Relaxed structures: MgAu3Zn4

Films of MgAu3Zn4 with (010) faces were cut to different thicknesses. Each has the bulk's composition, and bare surfaces. Indices refer to the conventional cell of the ordered crystal (C2/m). The in-plane lattice was held at the bulk's, and all atoms relaxed.

MgAu3Zn4 (C2/m), relaxed in PBEsol:
{"group": "C2/m", "cell": {"a": 17.121, "b": 3.601, "c": 4.132, "beta": 103.71}, "sites": [["Au", "2d", 0, 0.5, 0.5], ["Au", "4i", 0.1363, 0.5, 0.1357], ["Mg", "2a", 0, 0, 0], ["Zn", "4i", 0.123, 0, 0.6224], ["Zn", "4i", 0.2461, 0.5, 0.7456]]}

The (010) surface of MgAu3Zn4 (C2/m), 3.6 Å film, relaxed in r2SCAN:
16
Lattice="16.7645 0.0501 0 0.0028 4.1579 0 0 0 14.8193" pbc="T T F"
Zn 10.252 0.034 5.149
Mg 8.384 2.104 5.078
Zn 6.515 4.174 5.149
Au 6.13 2.092 6.61
Au 10.637 2.116 6.61
Au 8.382 0.025 7.022
Zn 11.913 0.037 7.368
Zn 4.854 4.171 7.368
Zn 3.532 2.091 7.451
Zn 13.235 2.117 7.451
Au 0.001 2.079 7.797
Au 2.253 0.012 8.209
Au 14.514 4.196 8.209
Mg 0 0 9.742
Zn 1.872 2.088 9.67
Zn 14.896 2.12 9.67

The (010) surface of MgAu3Zn4 (C2/m), 3.6 Å film, relaxed in PBEsol:
16
Lattice="16.6323 0.0593 0 0.0052 4.1318 0 0 0 14.8193" pbc="T T F"
Mg 8.319 2.096 5.097
Zn 10.224 0.042 5.214
Zn 6.414 4.149 5.214
Au 6.147 2.081 6.731
Au 10.491 2.11 6.731
Au 8.316 0.03 7.048
Zn 11.805 0.045 7.445
Zn 3.492 2.081 7.374
Zn 13.146 2.11 7.374
Zn 4.832 4.146 7.445
Au 0.003 2.066 7.772
Au 2.172 0.015 8.088
Au 14.466 4.176 8.088
Zn 1.91 2.078 9.605
Zn 14.727 2.113 9.605
Mg 0 0 9.722

The (010) surface of MgAu3Zn4 (C2/m), 5.5 Å film, relaxed in r2SCAN:
24
Lattice="16.7645 0.0501 0 0.0028 4.1579 0 0 0 16.6385" pbc="T T F"
Zn 3.812 2.068 6.413
Zn 12.955 2.14 6.413
Au 14.647 0.062 6.526
Au 0.001 2.079 6.493
Au 2.121 4.146 6.526
Mg 8.384 2.104 6.591
Zn 6.203 0.028 6.757
Zn 10.564 4.18 6.757
Mg 0 0 8.319
Zn 4.01 0.013 8.319
Au 8.382 0.025 8.319
Zn 1.971 2.073 8.319
Au 5.712 2.107 8.319
Au 11.055 2.101 8.319
Zn 14.796 2.135 8.319
Zn 12.757 4.195 8.319
Zn 6.203 0.028 9.881
Zn 10.564 4.18 9.881
Mg 8.384 2.104 10.047
Au 14.647 0.062 10.112
Au 0.001 2.079 10.146
Au 2.121 4.146 10.112
Zn 3.812 2.068 10.225
Zn 12.955 2.14 10.225

The (010) surface of MgAu3Zn4 (C2/m), 5.5 Å film, relaxed in PBEsol:
24
Lattice="16.6323 0.0593 0 0.0052 4.1318 0 0 0 16.6385" pbc="T T F"
Zn 3.821 2.057 6.428
Zn 12.817 2.134 6.428
Au 14.542 0.068 6.537
Au 0.003 2.066 6.494
Au 2.096 4.123 6.537
Mg 8.319 2.096 6.584
Zn 6.127 0.023 6.726
Zn 10.51 4.168 6.726
Mg 0 0 8.319
Au 8.316 0.03 8.319
Zn 12.642 0.051 8.319
Zn 1.969 2.061 8.319
Au 5.733 2.088 8.319
Au 10.904 2.103 8.319
Zn 14.669 2.13 8.319
Zn 3.995 4.14 8.319
Zn 6.127 0.023 9.913
Zn 10.51 4.168 9.913
Au 14.542 0.068 10.102
Au 0.003 2.066 10.144
Mg 8.319 2.096 10.054
Au 2.096 4.123 10.102
Zn 3.821 2.057 10.211
Zn 12.817 2.134 10.211

The (010) surface of MgAu3Zn4 (C2/m), 7.3 Å film, relaxed in r2SCAN:
32
Lattice="16.7645 0.0501 0 0.0028 4.1579 0 0 0 18.4578" pbc="T T F"
Mg 8.384 2.104 6.118
Zn 6.15 0.02 6.393
Zn 10.618 4.188 6.393
Zn 3.41 2.08 6.575
Zn 13.357 2.128 6.575
Au 14.869 0.05 6.891
Au 1.898 4.158 6.891
Au 0.001 2.079 7.019
Au 8.382 0.025 7.746
Au 5.748 2.098 7.844
Au 11.019 2.11 7.844
Zn 4.048 0.013 8.295
Zn 12.72 4.195 8.295
Mg 0 0 8.924
Zn 2.001 2.082 8.893
Zn 14.766 2.126 8.893
Mg 8.384 2.104 9.534
Zn 6.383 0.022 9.564
Zn 10.385 4.186 9.564
Zn 4.336 2.091 10.163
Zn 12.431 2.117 10.163
Au 14.129 0.044 10.614
Au 2.638 4.164 10.614
Au 0.001 2.079 10.712
Au 8.382 0.025 11.438
Au 6.488 2.104 11.567
Au 10.279 2.104 11.567
Zn 4.973 0.024 11.883
Zn 11.794 4.184 11.883
Zn 2.234 2.084 12.065
Zn 14.533 2.124 12.065
Mg 0 0 12.34

The (010) surface of MgAu3Zn4 (C2/m), 7.3 Å film, relaxed in PBEsol:
32
Lattice="16.6323 0.0593 0 0.0052 4.1318 0 0 0 18.4578" pbc="T T F"
Mg 8.319 2.096 6.129
Zn 6.063 0.023 6.415
Zn 10.575 4.168 6.415
Zn 3.454 2.066 6.579
Zn 13.183 2.125 6.579
Au 14.737 0.06 6.878
Au 1.9 4.131 6.878
Au 0.003 2.066 6.975
Au 8.316 0.03 7.772
Au 5.772 2.088 7.914
Au 10.866 2.103 7.914
Zn 4.036 0.014 8.297
Zn 12.596 0.045 8.297
Zn 1.984 2.069 8.832
Zn 14.654 2.122 8.832
Mg 0 0 8.891
Zn 6.335 0.027 9.626
Mg 8.319 2.096 9.566
Zn 10.302 4.165 9.626
Zn 4.282 2.081 10.161
Zn 12.355 2.11 10.161
Au 14.085 0.052 10.544
Au 2.552 4.139 10.544
Au 0.003 2.066 10.686
Au 8.316 0.03 11.483
Au 6.424 2.096 11.58
Au 10.214 2.095 11.58
Zn 4.865 0.029 11.878
Zn 11.773 4.162 11.878
Zn 2.256 2.072 12.043
Zn 14.381 2.119 12.043
Mg 0 0 12.329

The (010) surface of MgAu3Zn4 (C2/m), 9.1 Å film, relaxed in r2SCAN:
40
Lattice="16.7645 0.0501 0 0.0028 4.1579 0 0 0 20.2771" pbc="T T F"
Au 0.001 2.079 6.522
Zn 3.952 2.077 6.541
Zn 12.815 2.131 6.541
Au 14.567 0.055 6.579
Mg 8.384 2.104 6.606
Au 2.2 4.153 6.579
Zn 6.224 0.028 6.727
Zn 10.543 4.18 6.727
Mg 0 0 8.274
Au 8.382 0.025 8.294
Zn 12.614 0.04 8.337
Zn 2 2.076 8.333
Au 5.971 2.106 8.314
Au 10.796 2.102 8.314
Zn 14.767 2.132 8.333
Zn 4.153 4.168 8.337
Zn 6.328 0.028 10.139
Au 14.555 0.053 10.139
Au 0.001 2.079 10.139
Zn 4.052 2.083 10.139
Mg 8.384 2.104 10.139
Zn 12.715 2.125 10.139
Au 2.213 4.155 10.139
Zn 10.439 4.18 10.139
Zn 12.614 0.04 11.94
Zn 2 2.076 11.944
Zn 14.767 2.132 11.944
Zn 4.153 4.168 11.94
Mg 0 0 12.003
Au 8.382 0.025 11.984
Au 5.971 2.106 11.963
Au 10.796 2.102 11.963
Zn 6.224 0.028 13.55
Zn 10.543 4.18 13.55
Au 14.567 0.055 13.698
Zn 3.952 2.077 13.736
Mg 8.384 2.104 13.671
Zn 12.815 2.131 13.736
Au 2.2 4.153 13.698
Au 0.001 2.079 13.755

The (010) surface of MgAu3Zn4 (C2/m), 9.1 Å film, relaxed in PBEsol:
40
Lattice="16.6323 0.0593 0 0.0052 4.1318 0 0 0 20.2771" pbc="T T F"
Au 0.003 2.066 6.527
Au 14.465 0.061 6.595
Zn 3.939 2.068 6.558
Mg 8.319 2.096 6.567
Zn 12.699 2.124 6.558
Au 2.172 4.13 6.595
Zn 6.145 0.03 6.718
Zn 10.492 4.161 6.718
Mg 0 0 8.284
Au 8.316 0.03 8.274
Zn 1.994 2.065 8.337
Au 5.955 2.094 8.343
Au 10.682 2.097 8.343
Zn 14.643 2.127 8.337
Zn 12.51 0.048 8.352
Zn 4.128 4.143 8.352
Zn 6.287 0.029 10.139
Au 14.449 0.061 10.139
Au 0.003 2.066 10.139
Zn 4.017 2.071 10.139
Mg 8.319 2.096 10.139
Zn 12.62 2.12 10.139
Au 2.188 4.13 10.139
Zn 10.351 4.162 10.139
Zn 12.51 0.048 11.925
Zn 1.994 2.065 11.94
Au 5.955 2.094 11.934
Au 10.682 2.097 11.934
Zn 14.643 2.127 11.94
Zn 4.128 4.143 11.925
Mg 0 0 11.993
Au 8.316 0.03 12.004
Zn 6.145 0.03 13.559
Zn 10.492 4.161 13.559
Au 14.465 0.061 13.682
Zn 3.939 2.068 13.719
Mg 8.319 2.096 13.71
Zn 12.699 2.124 13.719
Au 2.172 4.13 13.682
Au 0.003 2.066 13.75
